Ni2Se3 (R-3)

This crystal was derived from V2Se3 (R-3) by replacing V by Ni.

The geometry is from PBEsol (VASP, 500 eV cutoff) under symmetry constraints. Single-point runs followed with the hybrid HSE06 (VASP). Values from the machine-learned potential PET-OMat-S follow a separate relaxation.

Computing times, on virtual CPUs of a shared AMD EPYC server
Method | k-points | One run
PBEsol (VASP) | 6×6×6 | not given
r2SCAN (GPAW) | 6×6×6 | 16 min on 8 CPUs
MS-PBEl (VASP) | 6×6×6 | not given
HSE06 (VASP) | 6×6×6 | not given
PET-OMat-S | n/a | under 1 s on 1 CPU
PBEsol+DMFT (w2dynamics) | 6×6×6 | not given
One run is the wall time to compute the 10-atom cell from scratch, at fixed geometry with those k-points, plus any analysis of its bands, orbitals and charges, which differs between methods. HSE06 (VASP) takes its exact exchange from every second k-point along each axis. DMFT's k-points and times are for primitive cells, which can have fewer atoms, and one run covers its bands and all the iterations of its loop.

The properties listed below are for a state with no moment on Ni. HSE06 tends to make a metal's bands too wide and its moments too large, so a GGA is often nearer to measurement. The density of states is a broadened average over interpolated bands, and can be 20% or more from the value at the Fermi level itself.

The crystal is trigonal (R-3). Its primitive cell in POSCAR format:
Ni2Se3
1.0
3.098 1.7886 4.9853
-3.098 1.7886 4.9853
0 -3.5772 4.9853
Ni Se
4 6
Direct
0 0 0
0.5 0.5 0.5
0.8293 0.8293 0.8293
0.1707 0.1707 0.1707
0.2521 0.5806 0.9128
0.7479 0.4194 0.0872
0.5806 0.9128 0.2521
0.4194 0.0872 0.7479
0.9128 0.2521 0.5806
0.0872 0.7479 0.4194

At 0 K, PET-OMat-S finds no imaginary vibration in a supercell of 80 atoms.

Property | PBEsol | HSE06 | PET-OMat-S
Formation energy (eV/atom) | −0.332 | n/a | −0.275
Volume per atom (Å³) | 16.57 | n/a | 17.41
Bulk modulus (GPa) | n/a | n/a | 70
Density of states at E_F (states/eV per atom) | 0.56 | 0.32 | n/a

It has no band gap in PBEsol, and the states at the Fermi level are mainly Ni d and Se p. It has none in HSE06 either. Dynamical mean-field theory (PBEsol+DMFT in w2dynamics; U = 8.5 eV and J = 0.93 eV on Ni d; a static U of 3 eV on Se p) describes the paramagnet at 600 K. Such results depend on U and J, and some true Mott insulators stay metals. The paramagnet is a Fermi liquid. It has a mass enhancement of 1.2 and no large unscreened d moment.